Trigonal Ga2B2N3As from first principles

The starting structure is that of BN (P6_3/mmc), with 1/2 of the B replaced by Ga and 1/4 of the N replaced by As in one ordered arrangement.

How was it computed?
VASP relaxed the cell in r2SCAN+rVV10, with PBE PAW potentials (B, N, Ga_d, As), a 520 eV cutoff, Gaussian smearing of 0.1 eV. That geometry also served for RPA@r2SCAN (VASP).

Computing times, on virtual CPUs of a shared Intel Xeon server
Method | k-points | One run
r2SCAN+rVV10 (VASP) | 17×17×2 | 3.9 min on 2 CPUs
OFR2 (VASP) | 17×17×2 | 3.3 min on 1 CPU
r2SCAN+rVV10 (VASP, second run) | 17×17×2 | 11 min on 1 CPU
HSE06 (VASP) | 14×14×2 | 13 min on 16 CPUs
RPA@r2SCAN (VASP) | n/a | 89 min on 16 CPUs
One run is the wall time to compute the 8-atom cell from scratch, at fixed geometry with those k-points, plus any analysis of its bands, orbitals and charges, which differs between methods. HSE06 (VASP) takes its exact exchange from every second k-point along each axis. The RPA's time for a cell covers about twenty starts of its program, on the primitive cell and several k-meshes, which count as one run.

A machine-learned potential finds that this structure, once disturbed, distorts and gains at least 70 meV per atom. The RPA's numerical error is about 5 meV per atom in a crystal with a clear gap and 15 in one without, or at times three times that, so it doesn't resolve smaller differences. The density of states is a broadened average over interpolated bands, and can be 20% or more from the value at the Fermi level itself.

Where are the atoms?
The crystal is trigonal (P3m1). Its primitive cell in extended XYZ format, in Å:
8
Lattice="2.6259 0 0 -1.313 2.2741 0 0 0 16.9878" pbc="T T T"
B 0 1.516 14.105
B 0 1.516 10.794
N 1.313 0.758 5.543
N 0 0 10.796
N 1.313 0.758 14.097
Ga 0 1.516 7.465
Ga 0 1.516 0.792
As 0 0 4.359

What does the calculation predict?
Property | Method and value
Formation energy (eV/atom) | r2SCAN+rVV10 gives −0.268, RPA@r2SCAN gives −0.143
Volume per atom (Å³) | r2SCAN+rVV10 gives 12.68
Density of states at E_F (states/eV per atom) | r2SCAN+rVV10 gives 0.22

It has no band gap in r2SCAN+rVV10. It has none in HSE06 either.